Relaxed structures: In6GaP6Sb

One point defect at a time was put into In6GaP6Sb: Ga-on-In antisite (site 1 of 6); Ga-on-In antisite (site 2 of 6); Sb-on-In antisite (site 6 of 6). The perfect cell has 42 atoms. Its lattice was held, and the atoms relaxed.

In6GaP6Sb (Cm), relaxed in r2SCAN (VASP):
{"group": "Cm", "cell": {"a": 7.261, "b": 4.192, "c": 24.222, "beta": 95.73}, "sites": [["Ga", "2a", 0.0751, 0.5, 0.726], ["In", "2a", 0.0002, 0, 0.0006], ["In", "2a", 0.1413, 0, 0.4238], ["In", "2a", 0.2139, 0.5, 0.1416], ["In", "2a", 0.2864, 0, 0.8594], ["In", "2a", 0.3547, 0.5, 0.564], ["In", "2a", 0.4276, 0, 0.2826], ["P", "2a", 0.106, 0, 0.3178], ["P", "2a", 0.1786, 0.5, 0.0356], ["P", "2a", 0.2508, 0, 0.7528], ["P", "2a", 0.3197, 0.5, 0.4589], ["P", "2a", 0.3923, 0, 0.1767], ["P", "2a", 0.4648, 0.5, 0.8945], ["Sb", "2a", 0.0386, 0.5, 0.6157]]}

In6GaP6Sb (started in Cm), relaxed in PBEsol (VASP) (doubtful: it relaxed to a cell whose proportions differ from the given one's by over 8%):
{"group": "R3m", "cell": {"a": 4.173, "c": 72.053}, "sites": [["Ga", "3a", 0, 0, 0.4242], ["In", "3a", 0, 0, 0.1456], ["In", "3a", 0, 0, 0.2862], ["In", "3a", 0, 0, 0.5726], ["In", "3a", 0, 0, 0.7134], ["In", "3a", 0, 0, 0.8589], ["In", "3a", 0, 0, 0.9998], ["P", "3a", 0, 0, 0.0351], ["P", "3a", 0, 0, 0.1805], ["P", "3a", 0, 0, 0.3215], ["P", "3a", 0, 0, 0.6079], ["P", "3a", 0, 0, 0.749], ["P", "3a", 0, 0, 0.8942], ["Sb", "3a", 0, 0, 0.4612]]}

A neutral Ga-on-In antisite (site 1 of 6) in In6GaP6Sb (Cm), 42-atom cell, relaxed in r2SCAN (VASP):
42
Lattice="-6.2883 -3.6306 0 -6.2883 3.6306 0 2.0961 -1.2102 -24.1009" pbc="T T T"
In -6.289 -1.21 -24.087
In -2.097 -1.21 -24.087
Ga 2.095 -1.21 -24.085
P -8.494 -0.062 -23.305
P 0.108 -0.062 -23.305
P -4.193 0.126 -23.305
In -8.407 -0.013 -20.74
In -4.193 0.026 -20.74
In 0.022 -0.013 -20.739
P -4.192 -2.401 -19.882
P -6.305 1.201 -19.882
P -2.081 1.201 -19.882
In -4.192 -2.414 -17.321
In -6.294 1.207 -17.321
In -2.092 1.208 -17.321
P -6.289 -1.211 -16.457
P -2.096 -1.21 -16.457
P -4.193 2.421 -16.473
In -6.289 -1.213 -13.896
In -2.094 -1.209 -13.896
In -4.195 2.422 -13.908
P -8.386 -0.001 -13.044
P -4.192 0.002 -13.044
P 0.002 -0.001 -13.032
In -8.387 -0.002 -10.505
In -4.192 0.003 -10.505
In 0.003 -0.002 -10.488
Sb -4.186 -2.415 -9.242
Sb -6.29 1.202 -9.242
Sb -2.099 1.212 -9.241
Ga -4.188 -2.418 -6.57
Ga -6.289 1.206 -6.57
Ga -2.097 1.211 -6.569
P -6.287 -1.222 -5.913
P -2.085 -1.205 -5.913
P -4.201 2.426 -5.915
In -6.288 -1.235 -3.336
In -2.074 -1.198 -3.336
In -4.213 2.433 -3.337
P -8.384 0 -2.535
P -4.192 0 -2.535
P 0.001 0 -2.383

A neutral Ga-on-In antisite (site 1 of 6) in In6GaP6Sb (Cm), 42-atom cell, relaxed in PBEsol (VASP) (doubtful: it relaxed to a cell whose proportions differ from the given one's by over 8%):
42
Lattice="-6.259 -3.6136 0 -6.259 3.6136 0 2.0863 -1.2045 -24.0176" pbc="T T T"
In -6.26 -1.204 -23.997
In -2.087 -1.204 -23.997
Ga -4.173 2.409 -23.996
P -8.452 -0.061 -23.225
P 0.107 -0.061 -23.225
P -4.173 0.123 -23.225
In -8.367 -0.012 -20.671
In -4.173 0.025 -20.671
In 0.022 -0.013 -20.67
P -4.172 -2.391 -19.816
P -6.275 1.195 -19.816
P -2.07 1.195 -19.817
In -4.173 -2.403 -17.267
In -6.264 1.201 -17.267
In -2.081 1.201 -17.268
P -6.259 -1.205 -16.405
P -2.086 -1.204 -16.405
P -4.173 2.409 -16.422
In -6.26 -1.207 -13.86
In -2.085 -1.203 -13.86
In -4.174 2.41 -13.874
P -8.348 -0.001 -13.009
P -4.173 0.002 -13.009
P 0.002 -0.001 -12.998
In -8.348 -0.002 -10.488
In -4.172 0.003 -10.488
In 0.003 -0.002 -10.474
Sb -4.167 -2.404 -9.194
Sb -6.261 1.197 -9.194
Sb -2.089 1.206 -9.194
Ga -4.17 -2.407 -6.517
Ga -6.259 1.201 -6.517
Ga -2.089 1.206 -6.518
P -6.259 -1.215 -5.893
P -2.077 -1.199 -5.893
P -4.182 2.414 -5.894
In -6.259 -1.229 -3.317
In -2.065 -1.192 -3.317
In -4.195 2.422 -3.318
P -8.346 0 -2.523
P -4.173 0 -2.523
P 0 0 -2.374

A neutral Ga-on-In antisite (site 2 of 6) in In6GaP6Sb (Cm), 42-atom cell, relaxed in r2SCAN (VASP):
42
Lattice="-6.2883 -3.6306 0 -6.2883 3.6306 0 2.0961 -1.2102 -24.1009" pbc="T T T"
P -8.386 0.021 -23.281
P -4.211 -0.009 -23.281
P 0.015 -0.009 -23.281
In -8.387 0.008 -20.719
In -4.201 -0.002 -20.719
In 0.002 -0.001 -20.718
P -4.195 -2.419 -19.857
P -6.291 1.212 -19.857
P -2.1 1.212 -19.873
In -4.195 -2.419 -17.297
In -6.291 1.212 -17.297
In -2.1 1.213 -17.308
P -6.293 -1.21 -16.444
P -2.099 -1.206 -16.444
P -4.194 2.421 -16.438
In -6.292 -1.211 -13.882
In -2.097 -1.207 -13.882
In -4.194 2.422 -13.874
P -8.384 0.004 -13.022
P -4.195 -0.002 -13.022
P -0.004 0.002 -13.018
In -8.378 0.006 -10.482
In -4.194 -0.008 -10.482
In -0.008 0.005 -10.476
Sb -4.191 -2.432 -9.222
Sb -6.278 1.215 -9.222
Sb -2.109 1.218 -9.223
Ga -4.183 -2.437 -6.55
Ga -6.27 1.211 -6.55
Ga -2.099 1.212 -6.552
P -6.281 -1.215 -5.942
P -2.088 -1.214 -5.942
P -4.185 2.416 -5.809
In -6.286 -1.212 -3.381
In -2.093 -1.211 -3.381
Ga -4.188 2.418 -3.394
P -8.492 -0.065 -2.604
P 0.113 -0.066 -2.604
P -4.19 0.125 -2.604
In -8.41 -0.013 -0.036
In -4.194 0.029 -0.036
In -6.267 3.618 -0.037

A neutral Ga-on-In antisite (site 2 of 6) in In6GaP6Sb (Cm), 42-atom cell, relaxed in PBEsol (VASP) (doubtful: it relaxed to a cell whose proportions differ from the given one's by over 8%):
42
Lattice="-6.259 -3.6136 0 -6.259 3.6136 0 2.0863 -1.2045 -24.0176" pbc="T T T"
P -8.346 0.02 -23.203
P -4.19 -0.01 -23.203
P 0.017 -0.01 -23.203
In -8.345 0.006 -20.652
In -4.178 -0.003 -20.652
In 0.006 -0.003 -20.652
P -4.172 -2.41 -19.793
P -6.258 1.205 -19.793
P -2.086 1.204 -19.81
In -2.087 1.205 -17.258
In -4.173 -2.41 -17.246
In -6.258 1.206 -17.246
P -6.261 -1.205 -16.394
P -2.086 -1.202 -16.394
P -4.171 2.408 -16.388
In -6.261 -1.206 -13.848
In -2.086 -1.202 -13.848
In -4.172 2.409 -13.839
P -8.343 0.003 -12.987
P -4.174 -0.004 -12.987
P -0.002 0.001 -12.984
In -8.337 0.004 -10.465
In -4.172 -0.009 -10.465
In -0.006 0.003 -10.46
Sb -4.17 -2.421 -9.173
Sb -6.248 1.208 -9.173
Sb -2.097 1.211 -9.174
Ga -4.173 -2.422 -6.494
Ga -6.248 1.211 -6.494
Ga -2.098 1.211 -6.495
P -6.259 -1.205 -5.916
P -2.086 -1.204 -5.916
P -4.173 2.409 -5.788
In -6.259 -1.205 -3.352
In -2.087 -1.204 -3.352
Ga -4.173 2.409 -3.371
P -8.455 -0.063 -2.594
P 0.109 -0.063 -2.593
P -4.173 0.126 -2.594
In -8.369 -0.013 -0.037
In -4.173 0.028 -0.037
In -6.236 3.6 -0.037

A neutral Sb-on-In antisite (site 6 of 6) in In6GaP6Sb (Cm), 42-atom cell, relaxed in r2SCAN (VASP):
42
Lattice="-6.2883 -3.6306 0 -6.2883 3.6306 0 2.0961 -1.2102 -24.1009" pbc="T T T"
P -4.19 -0.001 -23.421
P -8.382 -0.001 -23.256
P 0.002 -0.001 -23.256
In -8.384 0 -20.698
Sb -4.194 0.001 -20.699
In 0 0 -20.698
P -4.192 -2.535 -19.773
P -8.285 -2.363 -19.773
P -6.39 1.269 -19.77
In -8.37 -2.412 -17.231
In -4.192 -2.437 -17.231
In -6.304 1.219 -17.229
P -6.277 -1.203 -16.398
P -2.109 -1.203 -16.397
P -4.192 2.407 -16.398
In -6.28 -1.206 -13.849
In -2.103 -1.206 -13.849
In -4.192 2.411 -13.849
P -8.384 0 -13.026
P -4.191 -0.001 -12.999
P 0.001 0 -13.026
In -6.289 -3.629 -10.502
In -8.387 0 -10.502
In -4.191 -0.001 -10.475
Sb -8.379 -2.416 -9.257
Sb -4.193 -2.428 -9.257
Sb -6.296 1.215 -9.264
Ga -4.192 -2.421 -6.607
Ga -6.292 1.212 -6.617
Ga -2.095 1.21 -6.607
P -6.288 -1.205 -5.984
P -2.093 -1.212 -5.983
P -4.196 2.417 -5.984
In -6.288 -1.201 -3.424
In -2.088 -1.215 -3.424
In -4.2 2.415 -3.424
P -6.288 -3.616 -2.59
P -8.397 -0.007 -2.59
P -4.18 -0.007 -2.59
In -6.286 -3.608 -0.045
In -8.403 -0.013 -0.045
In -4.17 -0.013 -0.045

A neutral Sb-on-In antisite (site 6 of 6) in In6GaP6Sb (Cm), 42-atom cell, relaxed in PBEsol (VASP) (doubtful: it relaxed to a cell whose proportions differ from the given one's by over 8%):
42
Lattice="-6.259 -3.6136 0 -6.259 3.6136 0 2.0863 -1.2045 -24.0176" pbc="T T T"
P -4.171 -0.001 -23.335
P -8.344 0 -23.177
P 0.001 -0.001 -23.177
In -8.345 0.001 -20.631
Sb -4.175 0.001 -20.632
In 0 0 -20.631
P -4.173 -2.518 -19.712
P -8.252 -2.354 -19.712
P -6.356 1.261 -19.707
In -8.332 -2.402 -17.178
In -4.172 -2.424 -17.178
In -6.272 1.212 -17.174
P -6.249 -1.199 -16.351
P -4.172 2.398 -16.351
P -2.097 -1.198 -16.349
In -6.25 -1.201 -13.815
In -2.093 -1.201 -13.814
In -4.171 2.4 -13.815
P -8.344 -0.001 -12.991
P -4.171 -0.001 -12.964
P 0.001 0 -12.991
In -6.259 -3.61 -10.482
In -8.348 -0.001 -10.482
In -4.172 0 -10.457
Sb -8.34 -2.405 -9.21
Sb -4.173 -2.416 -9.21
Sb -6.267 1.209 -9.219
Ga -8.342 -2.409 -6.557
Ga -4.171 -2.412 -6.557
Ga -6.26 1.205 -6.569
P -6.256 -1.2 -5.958
P -2.082 -1.207 -5.957
P -4.175 2.405 -5.958
In -6.26 -1.194 -3.402
In -2.08 -1.208 -3.402
In -4.182 2.405 -3.402
P -6.261 -3.599 -2.576
P -8.359 -0.006 -2.576
P -4.162 -0.006 -2.576
In -6.258 -3.59 -0.039
In -8.365 -0.012 -0.039
In -4.152 -0.012 -0.039
